Orthorhombic Sc3Zr3Ru3CuPt2 from first principles

This crystal was derived from ScZrRuIr (F-43m) by replacing Ir by Pt, then replacing 33.3% of the Pt by Cu in an ordered pattern.

PBEsol: plane-wave DFT, gave the structure
HSE06: hybrid DFT, relaxed for itself
PET-OMat-S: machine-learned potential, relaxed for itself
r2SCAN: meta-GGA DFT, relaxed for itself

Computing times, on virtual CPUs of a shared AMD EPYC server
Method | k-points | One run
PBEsol | 7×7×7 | 2.4 min on 1 CPU
r2SCAN | 7×7×7 | 2.5 min on 1 CPU
HSE06 | 7×7×7 | 1.7 min on 16 CPUs
HSE12s | 7×7×7 | 84 s on 16 CPUs
PET-OMat-S | n/a | under 1 s on 1 CPU
One run is the wall time to compute the 12-atom cell from scratch, at fixed geometry with those k-points, plus any analysis of its bands, orbitals and charges, which differs between methods.

HSE06 tends to make a metal's bands too wide and its moments too large, so a GGA is often nearer to measurement. The density of states is a broadened average over interpolated bands, and can be 20% or more from the value at the Fermi level itself.

The crystal is orthorhombic, Imm2 (No. 44), with a = 4.564 Å, b = 13.706 Å, c = 6.471 Å. Its sites are Sc 4d (0, 0.1654, 0.998), 2b (0, 1/2, 0.004); Zr 4d (0, 0.1647, 0.503), 2b (0, 1/2, 0.494); Ru 4d (0, 0.3319, 0.251), 2a (0, 0, 0.249); Cu 2a (0, 0, 0.751); Pt 4d (0, 0.3342, 0.750).

Property | Method and value
Formation energy (eV/atom) | PBEsol gives −0.700, HSE06 gives −0.870, PET-OMat-S gives −0.705, r2SCAN gives −0.780
Volume per atom (Å³) | PBEsol gives 16.87, HSE06 gives 17.21, PET-OMat-S gives 17.51, r2SCAN gives 17.29
Bulk modulus (GPa) | PBEsol gives 164, PET-OMat-S gives 147, r2SCAN gives 161
Density of states within 0.4 eV of E_F (states/eV per atom) | PBEsol gives 0.61, HSE06 gives 0.37, r2SCAN gives 0.54
Shear modulus (GPa) | PBEsol gives 47, PET-OMat-S gives 45, r2SCAN gives 51
Debye temperature from elasticity (K) | PBEsol gives 289, PET-OMat-S gives 284, r2SCAN gives 303

It has no band gap in PBEsol. It has none in HSE06 or HSE12s either.

At 0 K, PBEsol finds no imaginary vibration at the zone centre. Its PBEsol energy of mixing from ScZrRuPt and ScZrRuCu in the F-43m structure is −13 meV/atom.